Relaxed structures: VMo3N4

The amount of F in strained VMo3N4 was varied, by putting it in place of one N atom (next to 6 Mo) in cells of 32 and 8 atoms. In each cell the atoms and the lattice normal to the strained plane relaxed.

VMo3N4 (P-3m1), under -1% of biaxial strain in the (0001) plane, relaxed in PBEsol (VASP):
{"group": "P-3m1", "cell": {"a": 2.787, "c": 11.136}, "sites": [["Mo", "1a", 0, 0, 0], ["Mo", "2c", 0, 0, 0.2566], ["N", "2d", "1/3", "2/3", 0.6187], ["N", "2d", "1/3", "2/3", 0.8674], ["V", "1b", 0, 0, 0.5]]}

VMo3N4 (P-3m1), under -1% of biaxial strain in the (0001) plane, relaxed in SCAN (VASP):
{"group": "P-3m1", "cell": {"a": 2.787, "c": 11.231}, "sites": [["Mo", "1a", 0, 0, 0], ["Mo", "2c", 0, 0, 0.257], ["N", "2d", "1/3", "2/3", 0.6188], ["N", "2d", "1/3", "2/3", 0.8662], ["V", "1b", 0, 0, 0.5]]}

VMo3N4 (P-3m1), under -1% of biaxial strain in the (0001) plane, relaxed in LDA (SIESTA):
{"group": "P-3m1", "cell": {"a": 2.787, "c": 11.07}, "sites": [["Mo", "1a", 0, 0, 0], ["Mo", "2c", 0, 0, 0.2567], ["N", "2d", "1/3", "2/3", 0.6183], ["N", "2d", "1/3", "2/3", 0.8676], ["V", "1b", 0, 0, 0.5]]}

F substituting for N (next to 6 Mo) in VMo3N4 (P-3m1), under -1% of biaxial strain in the (0001) plane, 6.25% F, relaxed in PBEsol (VASP):
{"group": "P3m1", "cell": {"a": 5.575, "c": 11.273}, "sites": [["F", "1a", 0, 0, 0.9045], ["Mo", "1b", "1/3", "2/3", 0.256], ["Mo", "1b", "1/3", "2/3", 0.7436], ["Mo", "1b", "1/3", "2/3", 0.9997], ["Mo", "3d", 0.3306, 0.1653, 0.2576], ["Mo", "3d", 0.3391, 0.1696, 0.7345], ["Mo", "3d", 0.3605, 0.1803, 0.0061], ["N", "1a", 0, 0, 0.6172], ["N", "1c", "2/3", "1/3", 0.136], ["N", "1c", "2/3", "1/3", 0.3807], ["N", "3d", 0.0027, 0.5014, 0.6128], ["N", "3d", 0.1666, 0.3332, 0.1322], ["N", "3d", 0.1667, 0.3334, 0.381], ["N", "3d", 0.5014, 0.0028, 0.8663], ["V", "1b", "1/3", "2/3", 0.4979], ["V", "3d", 0.3346, 0.1673, 0.4976]]}

F substituting for N (next to 6 Mo) in VMo3N4 (P-3m1), under -1% of biaxial strain in the (0001) plane, 6.25% F, relaxed in LDA (SIESTA):
{"group": "P3m1", "cell": {"a": 5.575, "c": 11.199}, "sites": [["F", "1a", 0, 0, 0.9051], ["Mo", "1b", "1/3", "2/3", 0.2558], ["Mo", "1b", "1/3", "2/3", 0.7434], ["Mo", "1b", "1/3", "2/3", 0.9997], ["Mo", "3d", 0.3307, 0.1654, 0.2575], ["Mo", "3d", 0.3389, 0.1695, 0.735], ["Mo", "3d", 0.3608, 0.1804, 0.0058], ["N", "1a", 0, 0, 0.6171], ["N", "1c", "2/3", "1/3", 0.136], ["N", "1c", "2/3", "1/3", 0.3811], ["N", "3d", 0.0026, 0.5013, 0.6127], ["N", "3d", 0.1665, 0.3331, 0.1316], ["N", "3d", 0.1668, 0.3335, 0.3813], ["N", "3d", 0.5014, 0.0028, 0.8663], ["V", "1b", "1/3", "2/3", 0.498], ["V", "3d", 0.3347, 0.1674, 0.4978]]}

F substituting for N (next to 6 Mo) in VMo3N4 (P-3m1), under -1% of biaxial strain in the (0001) plane, 25% F, relaxed in PBEsol (VASP) (doubtful):
8
Lattice="-1.3936 2.4138 0 -1.3936 -2.4138 0 0 0 13.3181" pbc="T T T"
Mo 0 0 0.732
N -1.394 0.805 2.122
Mo 0 0 3.54
N -1.394 0.805 4.931
V 0 0 6.258
N -1.394 -0.805 7.573
Mo 0 0 8.917
F -1.394 -0.805 12.541

F substituting for N (next to 6 Mo) in VMo3N4 (P-3m1), under -1% of biaxial strain in the (0001) plane, 25% F, relaxed in SCAN (VASP):
8
Lattice="-1.3936 2.4138 0 -1.3936 -2.4138 0 0 0 13.3737" pbc="T T T"
Mo 0 0 0.71
N -1.394 0.805 2.142
Mo 0 0 3.555
N -1.394 0.805 4.954
V 0 0 6.288
N -1.394 -0.805 7.614
Mo 0 0 8.974
F -1.394 -0.805 12.571

F substituting for N (next to 6 Mo) in VMo3N4 (P-3m1), under -1% of biaxial strain in the (0001) plane, 25% F, relaxed in LDA (SIESTA):
8
Lattice="-1.3936 2.4138 0 -1.3936 -2.4138 0 0 0 12.5192" pbc="T T T"
Mo 0 0 0.506
N -1.394 0.805 1.879
Mo 0 0 3.298
N -1.394 0.805 4.682
V 0 0 5.999
N -1.394 -0.805 7.306
Mo 0 0 8.645
F -1.394 -0.805 11.502
